Relaxed structures: Cd2AsI

One point defect at a time was put into Cd2AsI: Cd-on-As antisite; As-on-I antisite. The perfect cell has 28 atoms. Its lattice was held, and the atoms relaxed.

A neutral Cd-on-As antisite in Cd2AsI (R3m), 28-atom cell, relaxed in PBEsol (VASP):
{"group": "R3", "cell": {"a": 11.852, "c": 22.545}, "sites": [["As", "9b", 0.0585, 0.2395, 0.0131], ["As", "9b", 0.1442, 0.7186, 0.3438], ["Cd", "3a", 0, 0, 0.2681], ["Cd", "3a", 0, 0, 0.4059], ["Cd", "3a", 0, 0, 0.6823], ["Cd", "9b", 0.0429, 0.2335, 0.3436], ["Cd", "9b", 0.0596, 0.2401, 0.9001], ["Cd", "9b", 0.1344, 0.7124, 0.231], ["Cd", "9b", 0.1475, 0.7271, 0.687], ["I", "3a", 0, 0, 0.8335], ["I", "9b", 0.047, 0.2451, 0.5039], ["I", "9b", 0.1365, 0.716, 0.8309]]}

A neutral As-on-I antisite in Cd2AsI (R3m), 28-atom cell, relaxed in PBEsol (VASP):
{"group": "R3", "cell": {"a": 11.852, "c": 22.545}, "sites": [["As", "3a", 0, 0, 0.1162], ["As", "3a", 0, 0, 0.6312], ["As", "9b", 0.0473, 0.2396, 0.2949], ["As", "9b", 0.1434, 0.711, 0.6324], ["Cd", "3a", 0, 0, 0.5179], ["Cd", "3a", 0, 0, 0.9976], ["Cd", "9b", 0.0381, 0.1923, 0.1828], ["Cd", "9b", 0.0504, 0.2404, 0.6415], ["Cd", "9b", 0.1441, 0.713, 0.9794], ["Cd", "9b", 0.1472, 0.7131, 0.5193], ["I", "9b", 0.0467, 0.2372, 0.7888], ["I", "9b", 0.14, 0.7104, 0.1233]]}
